Pt3RhAl4 (R3)

Pt3RhAl4 was built from Pt3NiAl4 (R3; itself made from PtAl by substitution) by replacing Ni by Rh.

Structure relaxed by PBE in the program GPAW. Relaxed separately: the machine-learned potential MACE-MPA-0 and LDA (VASP).

Computing times, on virtual CPUs of a shared server
Method | k-points | One run
PBE (GPAW) | 7×7×7 | 2.2 min on 4 CPUs
LDA (VASP) | 7×7×7 | not given
TPSS (VASP) | 7×7×7 | not given
MACE-MPA-0 | n/a | under 1 s on 1 CPU
One run is the wall time to compute the 8-atom cell from scratch, at fixed geometry with those k-points, plus any analysis of its bands, orbitals and charges, which differs between methods.

The density of states is a broadened average over interpolated bands, and can be 20% or more from the value at the Fermi level itself.

data_Pt3RhAl4
_symmetry_space_group_name_H-M 'R3'
_symmetry_Int_Tables_number 146
_cell_length_a 6.936
_cell_length_b 6.936
_cell_length_c 8.487
_cell_angle_alpha 90
_cell_angle_beta 90
_cell_angle_gamma 120
loop_
_atom_site_label
_atom_site_fract_x
_atom_site_fract_y
_atom_site_fract_z
Al1 0.0448 0.2718 0.1171
Al2 0 0 0.6515
Rh1 0 0 0.3498
Pt1 0.6317 0.0679 0.2159

Property | Method and value
Formation energy (eV/atom) | PBE gives −0.985, MACE-MPA-0 gives −1.053, LDA gives −1.038
Volume per atom (Å³) | PBE gives 14.73, MACE-MPA-0 gives 14.49, LDA gives 14.02
Bulk modulus (GPa) | MACE-MPA-0 gives 185
Density of states at E_F (states/eV per atom) | PBE gives 0.47, LDA gives 0.45

It has no band gap in PBE, and the states at the Fermi level are mainly Pt d and Rh d. Local-orbital vdW-DF2 in the program SIESTA disagrees on the volume per atom, giving 15.93 Å³.

At 0 K, MACE-MPA-0 finds no imaginary vibration in a supercell of 64 atoms.